Relaxed structures: Ti4CN3

Films of Ti4CN3 with (11-20) faces were cut to different thicknesses. Each has the bulk's composition, and bare surfaces. Indices refer to the conventional cell of the ordered crystal (R-3m). On the cubic axes of the simpler crystal in which C and N aren't told apart, (11-20) is of the type {110}. The in-plane lattice was held at the bulk's, and all atoms relaxed.

Ti4CN3 (R-3m), relaxed in r2SCAN (VASP):
{"group": "R-3m", "cell": {"a": 3.013, "c": 29.556}, "sites": [["C", "3b", 0, 0, 0.5], ["N", "3a", 0, 0, 0], ["N", "6c", 0, 0, 0.2512], ["Ti", "6c", 0, 0, 0.1253], ["Ti", "6c", 0, 0, 0.3744]]}

The (11-20) surface of Ti4CN3 (R-3m), 4.5 Å film, relaxed in r2SCAN (VASP):
24
Lattice="10.0039 0.0007 0 -0.908 5.1398 0 0 0 15.9897" pbc="T T F"
C 5.002 0 6.421
N 2.213 1.235 6.54
N -0.454 2.57 6.533
N 6.883 3.906 6.54
Ti 5.929 1.974 6.617
Ti 3.167 3.166 6.617
Ti 8.619 0.63 6.654
Ti 0.477 4.511 6.654
N 0 0 7.995
Ti 3.661 0.614 7.995
N 7.27 1.311 7.995
Ti 0.9 1.918 7.995
C 4.548 2.57 7.995
Ti 8.196 3.222 7.995
N 1.826 3.83 7.995
Ti 5.435 4.526 7.995
Ti 8.619 0.63 9.335
Ti 0.477 4.511 9.335
Ti 5.929 1.974 9.373
Ti 3.167 3.166 9.373
N 2.213 1.235 9.45
N -0.454 2.57 9.456
N 6.883 3.906 9.45
C 5.002 0 9.569

The (11-20) surface of Ti4CN3 (R-3m), 4.5 Å film, relaxed in PBEsol (VASP):
24
Lattice="9.9214 0 0 -0.9009 5.0992 0 0 0 15.9897" pbc="T T F"
C 4.961 0 6.427
N 2.209 1.232 6.54
N -0.45 2.55 6.528
N 6.811 3.867 6.54
Ti 5.891 1.975 6.624
Ti 3.129 3.124 6.624
Ti 8.554 0.639 6.662
Ti 0.467 4.46 6.662
N 0 0 7.995
Ti 3.629 0.603 7.995
N 7.212 1.302 7.995
Ti 0.894 1.895 7.995
C 4.51 2.55 7.995
Ti 8.126 3.204 7.995
N 1.809 3.797 7.995
Ti 5.392 4.496 7.995
Ti 8.554 0.639 9.328
Ti 0.467 4.46 9.328
N 2.209 1.232 9.45
Ti 5.891 1.975 9.366
Ti 3.129 3.124 9.366
N 6.811 3.867 9.45
N -0.45 2.55 9.462
C 4.961 0 9.563

The (11-20) surface of Ti4CN3 (R-3m), 6.0 Å film, relaxed in r2SCAN (VASP):
32
Lattice="10.0039 0.0007 0 -0.908 5.1398 0 0 0 17.4846" pbc="T T F"
C 5.002 0 6.445
N 2.205 1.254 6.545
N -0.454 2.57 6.536
N 6.891 3.887 6.545
Ti 5.94 1.943 6.637
Ti 3.156 3.197 6.637
Ti 8.647 0.626 6.667
Ti 0.449 4.514 6.667
Ti 3.647 0.632 7.891
N 7.285 1.3 7.94
Ti 0.899 1.926 7.903
C 4.548 2.57 7.928
Ti 8.197 3.215 7.903
N 1.811 3.841 7.94
Ti 5.449 4.509 7.891
N 0 0 7.967
N 2.265 1.271 9.544
N -0.454 2.57 9.517
N 6.831 3.87 9.544
C 5.002 0 9.557
Ti 8.651 0.645 9.582
Ti 5.903 1.939 9.594
Ti 3.193 3.201 9.594
Ti 0.445 4.496 9.582
Ti 3.61 0.627 10.847
Ti 0.903 1.944 10.818
Ti 8.193 3.196 10.818
Ti 5.486 4.513 10.847
N 0 0 10.949
N 7.345 1.317 10.939
N 1.751 3.824 10.939
C 4.548 2.57 11.039

The (11-20) surface of Ti4CN3 (R-3m), 6.0 Å film, relaxed in PBEsol (VASP):
32
Lattice="9.9214 0 0 -0.9009 5.0992 0 0 0 17.4846" pbc="T T F"
C 4.961 0 6.456
N 2.189 1.243 6.547
N -0.45 2.55 6.54
N 6.831 3.856 6.547
Ti 8.573 0.628 6.682
Ti 5.896 1.938 6.652
Ti 3.125 3.161 6.652
Ti 0.447 4.472 6.682
Ti 3.612 0.623 7.91
Ti 0.891 1.906 7.925
C 4.51 2.55 7.945
Ti 8.129 3.193 7.925
Ti 5.408 4.477 7.91
N 0 0 7.975
N 7.219 1.293 7.957
N 1.802 3.807 7.957
C 4.961 0 9.54
N 2.252 1.257 9.528
N -0.45 2.55 9.509
N 6.769 3.842 9.528
Ti 8.58 0.643 9.56
Ti 5.859 1.927 9.575
Ti 3.162 3.172 9.575
Ti 0.441 4.456 9.56
Ti 3.575 0.612 10.833
Ti 0.898 1.922 10.802
Ti 8.123 3.177 10.802
Ti 5.445 4.488 10.833
N 0 0 10.944
N 7.282 1.307 10.937
N 1.739 3.793 10.937
C 4.51 2.55 11.028

The (11-20) surface of Ti4CN3 (R-3m), 7.5 Å film, relaxed in r2SCAN (VASP):
40
Lattice="10.0039 0.0007 0 -0.908 5.1398 0 0 0 18.9794" pbc="T T F"
C 5.002 0 6.434
N 2.215 1.258 6.547
N 6.881 3.883 6.547
Ti 5.943 1.949 6.624
N -0.454 2.57 6.553
Ti 3.153 3.191 6.624
Ti 8.636 0.632 6.676
Ti 0.46 4.508 6.676
Ti 3.668 0.628 7.912
Ti 0.912 1.912 7.889
C 4.548 2.57 7.929
Ti 8.184 3.229 7.889
Ti 5.428 4.513 7.912
N 0 0 7.968
N 7.289 1.301 7.956
N 1.807 3.84 7.956
C 5.002 0 9.49
Ti 8.649 0.659 9.49
N 2.245 1.269 9.49
Ti 5.912 1.941 9.49
N -0.454 2.57 9.49
Ti 3.184 3.2 9.49
N 6.851 3.871 9.49
Ti 0.447 4.481 9.49
N 0 0 11.012
N 7.289 1.301 11.024
N 1.807 3.84 11.024
Ti 3.668 0.628 11.067
Ti 0.912 1.912 11.09
C 4.548 2.57 11.05
Ti 8.184 3.229 11.09
Ti 5.428 4.513 11.067
Ti 8.636 0.632 12.303
Ti 0.46 4.508 12.303
N 2.215 1.258 12.432
Ti 5.943 1.949 12.356
N -0.454 2.57 12.427
Ti 3.153 3.191 12.356
N 6.881 3.883 12.432
C 5.002 0 12.545

The (11-20) surface of Ti4CN3 (R-3m), 7.5 Å film, relaxed in PBEsol (VASP):
40
Lattice="9.9214 0 0 -0.9009 5.0992 0 0 0 18.9794" pbc="T T F"
C 4.961 0 6.452
N 2.2 1.248 6.558
Ti 5.897 1.944 6.644
N -0.45 2.55 6.564
Ti 3.124 3.155 6.644
N 6.821 3.851 6.558
Ti 8.566 0.632 6.699
Ti 0.454 4.467 6.699
Ti 3.633 0.62 7.932
Ti 0.904 1.896 7.913
C 4.51 2.55 7.949
Ti 8.116 3.203 7.913
Ti 5.387 4.479 7.932
N 0 0 7.985
N 7.225 1.291 7.971
N 1.796 3.808 7.971
C 4.961 0 9.49
Ti 8.577 0.655 9.49
N 2.235 1.258 9.49
Ti 5.869 1.927 9.49
N -0.45 2.55 9.49
Ti 3.152 3.172 9.49
N 6.786 3.841 9.49
Ti 0.443 4.445 9.49
N 0 0 10.995
Ti 3.633 0.62 11.048
N 7.225 1.291 11.008
C 4.51 2.55 11.03
N 1.796 3.808 11.008
Ti 5.387 4.479 11.048
Ti 0.904 1.896 11.067
Ti 8.116 3.203 11.067
Ti 8.566 0.632 12.28
Ti 5.897 1.944 12.335
Ti 3.124 3.155 12.335
Ti 0.454 4.467 12.28
N 2.2 1.248 12.422
N -0.45 2.55 12.416
N 6.821 3.851 12.422
C 4.961 0 12.527
